Relaxed structures: Sn5SSeTe3

Biaxial strain was applied to Sn5SSeTe3 in the (110) plane. Positive strain is tensile. The atoms and the rest of the lattice relaxed, so that the only stress is the imposed one.

Sn5SSeTe3 (I4mm), +1% biaxial strain in the (110) plane, relaxed in PBE (VASP):
{"group": "Fmm2", "cell": {"a": 6.259, "b": 6.328, "c": 31.685}, "sites": [["S", "4a", 0, 0, 0.0015], ["Se", "4a", 0, 0, 0.4063], ["Sn", "4a", 0, 0, 0.0869], ["Sn", "4a", 0, 0, 0.2989], ["Sn", "4a", 0, 0, 0.4947], ["Sn", "4a", 0, 0, 0.6973], ["Sn", "4a", 0, 0, 0.9034], ["Te", "4a", 0, 0, 0.2033], ["Te", "4a", 0, 0, 0.6013], ["Te", "4a", 0, 0, 0.8065]]}

Sn5SSeTe3 (I4mm), +2% biaxial strain in the (110) plane, relaxed in PBE (VASP):
{"group": "Fmm2", "cell": {"a": 6.25, "b": 6.391, "c": 31.998}, "sites": [["S", "4a", 0, 0, 0.0018], ["Se", "4a", 0, 0, 0.4071], ["Sn", "4a", 0, 0, 0.0859], ["Sn", "4a", 0, 0, 0.2985], ["Sn", "4a", 0, 0, 0.4944], ["Sn", "4a", 0, 0, 0.6963], ["Sn", "4a", 0, 0, 0.903], ["Te", "4a", 0, 0, 0.2041], ["Te", "4a", 0, 0, 0.6015], ["Te", "4a", 0, 0, 0.8074]]}

Sn5SSeTe3 (I4mm), +3% biaxial strain in the (110) plane, relaxed in PBE (VASP):
{"group": "Fmm2", "cell": {"a": 6.24, "b": 6.454, "c": 32.312}, "sites": [["S", "4a", 0, 0, 0.0021], ["Se", "4a", 0, 0, 0.4079], ["Sn", "4a", 0, 0, 0.085], ["Sn", "4a", 0, 0, 0.2982], ["Sn", "4a", 0, 0, 0.4941], ["Sn", "4a", 0, 0, 0.6953], ["Sn", "4a", 0, 0, 0.9027], ["Te", "4a", 0, 0, 0.2049], ["Te", "4a", 0, 0, 0.6015], ["Te", "4a", 0, 0, 0.8084]]}

Sn5SSeTe3 (I4mm), +3% biaxial strain in the (110) plane, other dimensions held, relaxed in PBE (VASP):
{"group": "Fmm2", "cell": {"a": 6.266, "b": 6.454, "c": 32.312}, "sites": [["S", "4a", 0, 0, 0.0022], ["Se", "4a", 0, 0, 0.408], ["Sn", "4a", 0, 0, 0.085], ["Sn", "4a", 0, 0, 0.2981], ["Sn", "4a", 0, 0, 0.4941], ["Sn", "4a", 0, 0, 0.6952], ["Sn", "4a", 0, 0, 0.9027], ["Te", "4a", 0, 0, 0.2049], ["Te", "4a", 0, 0, 0.6015], ["Te", "4a", 0, 0, 0.8084]]}
